Crystal record: ScBr2I (Cmcm)

ScBr2I was derived from AcBr2I (Cmcm) by replacing Ac by Sc.

The geometry is from PBEsol (our DFT code, 590 eV cutoff) under symmetry constraints. Single-point runs followed with the hybrid HSE06 (VASP). Values from r2SCAN (our DFT code) follow a separate relaxation.

Computing times, on virtual CPUs of a shared Intel Xeon server
Method | k-points | One run
PBEsol (our DFT code) | 6×6×3 | 75 s on 1 CPU
r2SCAN (our DFT code) | 6×6×3 | 63 s on 1 CPU
OFR2 (VASP) | 6×6×3 | not given
PBE0-1/3 (VASP) | 3×3×2 | not given
HSE06 (VASP) | 3×3×2 | not given
One run is the wall time to compute the 8-atom cell from scratch, at fixed geometry with those k-points, plus any analysis of its bands, orbitals and charges, which differs between methods.

An atom moved by 0.8 Å as the cell relaxed, so its bonds may not be those that it was built with. The cell's proportions changed by 53% as it relaxed. A machine-learned potential finds that this structure, once disturbed, distorts and gains at least 50 meV per atom. Spin-orbit coupling is left out of the properties listed below, though the crystal holds I. The formation energy's elemental references include the Br2 molecule and the I2 molecule.

data_ScBr2I
_symmetry_space_group_name_H-M 'Cmcm'
_symmetry_Int_Tables_number 63
_cell_length_a 3.584
_cell_length_b 13.154
_cell_length_c 10.823
_cell_angle_alpha 90
_cell_angle_beta 90
_cell_angle_gamma 90
loop_
_atom_site_label
_atom_site_fract_x
_atom_site_fract_y
_atom_site_fract_z
Br1 0 0.1362 0.0911
I1 0 0.3798 0.25
Sc1 0 0.7102 0.25

Property | Method and value
Band gap (eV) | PBEsol gives 1.30, HSE06 gives 2.45, r2SCAN gives 1.79
Formation energy (eV/atom) | PBEsol gives −1.688, r2SCAN gives −1.850
Volume per atom (Å³) | PBEsol gives 31.89, r2SCAN gives 34.14
Mean static permittivity | PBEsol gives 8.7, r2SCAN gives 7.6

In PBEsol the gap is nearly direct; the valence edge is mainly I p; the conduction edge is mainly Sc d. PBE0-1/3 typically makes a semiconductor's gap 1.1 eV too wide. The hybrid PBE0-1/3 in the program VASP disagrees on the band gap, giving 3.82 eV. The machine-learned potential SevenNet-0 has no result, as it relaxes the crystal to another structure.

At 0 K, PBEsol finds no imaginary vibration at the zone centre.